Relaxed structures: K2Te

In K2Te, a fraction x of the K atoms was replaced by Na. Every composition used one cell of 6 atoms with 4 of these sites, and the atoms and the lattice relaxed.

K2Te (Fm-3m), relaxed in PBE (Quantum ESPRESSO):
{"group": "Fm-3m", "cell": {"a": 8.201}, "sites": [["K", "8c", 0.25, 0.25, 0.25], ["Te", "4a", 0, 0, 0]]}

K2Te (Fm-3m), relaxed in SCAN (VASP):
{"group": "Fm-3m", "cell": {"a": 8.165}, "sites": [["K", "8c", 0.25, 0.25, 0.25], ["Te", "4a", 0, 0, 0]]}

K3NaTe2 (P-4m2), relaxed in LDA (GPAW):
{"group": "P-4m2", "cell": {"a": 5.478, "c": 7.739}, "sites": [["K", "1a", 0, 0, 0], ["K", "1b", 0.5, 0.5, 0], ["K", "1d", 0, 0, 0.5], ["Na", "1c", 0.5, 0.5, 0.5], ["Te", "2g", 0, 0.5, 0.2622]]}

K3NaTe2 (P-4m2), relaxed in SCAN (VASP):
{"group": "P-4m2", "cell": {"a": 5.63, "c": 7.959}, "sites": [["K", "1a", 0, 0, 0], ["K", "1b", 0.5, 0.5, 0], ["K", "1d", 0, 0, 0.5], ["Na", "1c", 0.5, 0.5, 0.5], ["Te", "2g", 0, 0.5, 0.2629]]}

KNaTe (F-43m), relaxed in PBE (Quantum ESPRESSO):
{"group": "F-43m", "cell": {"a": 7.815}, "sites": [["K", "4c", 0.25, 0.25, 0.25], ["Na", "4d", 0.25, 0.25, 0.75], ["Te", "4a", 0, 0, 0]]}

KNaTe (started in F-43m), relaxed in LDA (GPAW):
{"group": "I-4m2", "cell": {"a": 5.347, "c": 7.561}, "sites": [["K", "2c", 0, 0.5, 0.25], ["Na", "2d", 0, 0.5, 0.75], ["Te", "2a", 0, 0, 0]]}

KNa3Te2 (P-4m2), relaxed in LDA (GPAW):
{"group": "P-4m2", "cell": {"a": 5.193, "c": 7.342}, "sites": [["K", "1d", 0, 0, 0.5], ["Na", "1a", 0, 0, 0], ["Na", "1b", 0.5, 0.5, 0], ["Na", "1c", 0.5, 0.5, 0.5], ["Te", "2g", 0, 0.5, 0.2326]]}

KNa3Te2 (P-4m2), relaxed in SCAN (VASP):
{"group": "P-4m2", "cell": {"a": 5.304, "c": 7.463}, "sites": [["K", "1d", 0, 0, 0.5], ["Na", "1a", 0, 0, 0], ["Na", "1b", 0.5, 0.5, 0], ["Na", "1c", 0.5, 0.5, 0.5], ["Te", "2g", 0, 0.5, 0.2308]]}

Na2Te (I4/mmm), relaxed in PBE (Quantum ESPRESSO):
{"group": "I4/mmm", "cell": {"a": 5.188, "c": 7.334}, "sites": [["Na", "4d", 0, 0.5, 0.25], ["Te", "2a", 0, 0, 0]]}

Na2Te (I4/mmm), relaxed in LDA (GPAW):
{"group": "I4/mmm", "cell": {"a": 5.032, "c": 7.113}, "sites": [["Na", "4d", 0, 0.5, 0.25], ["Te", "2a", 0, 0, 0]]}
